Relaxed structures: FeCo3PtNi3

One point defect at a time was put into FeCo3PtNi3: Fe vacancy; Co-on-Pt antisite. The perfect cell has 32 atoms. Its lattice was held, and the atoms relaxed.

FeCo3PtNi3 (R-3m), spin-polarized, relaxed in PBEsol:
{"group": "R-3m", "cell": {"a": 5.023, "c": 12.296}, "sites": [["Co", "9d", 0, 0.5, 0.5], ["Fe", "3a", 0, 0, 0], ["Ni", "9e", 0, 0.5, 0], ["Pt", "3b", 0, 0, 0.5]]}

A neutral Fe vacancy in FeCo3PtNi3 (R-3m), 32-atom cell, spin-polarized, relaxed in PBEsol:
{"group": "R-3m", "cell": {"a": 10.046, "c": 12.296}, "sites": [["Co", "18g", 0, 0.25, 0.5], ["Co", "18h", 0.0825, 0.1649, 0.1659], ["Fe", "9e", 0, 0.5, 0], ["Ni", "18f", 0, 0.2474, 0], ["Ni", "18h", 0.0836, 0.1673, 0.6664], ["Pt", "3b", 0, 0, 0.5], ["Pt", "9d", 0, 0.5, 0.5]]}

A neutral Co-on-Pt antisite in FeCo3PtNi3 (R-3m), 32-atom cell, spin-polarized, relaxed in PBEsol:
{"group": "R-3m", "cell": {"a": 10.046, "c": 12.296}, "sites": [["Co", "3b", 0, 0, 0.5], ["Co", "18g", 0, 0.2454, 0.5], ["Co", "18h", 0.0835, 0.1671, 0.1672], ["Fe", "3a", 0, 0, 0], ["Fe", "9e", 0, 0.5, 0], ["Ni", "18f", 0, 0.2507, 0], ["Ni", "18h", 0.0817, 0.1634, 0.6639], ["Pt", "9d", 0, 0.5, 0.5]]}
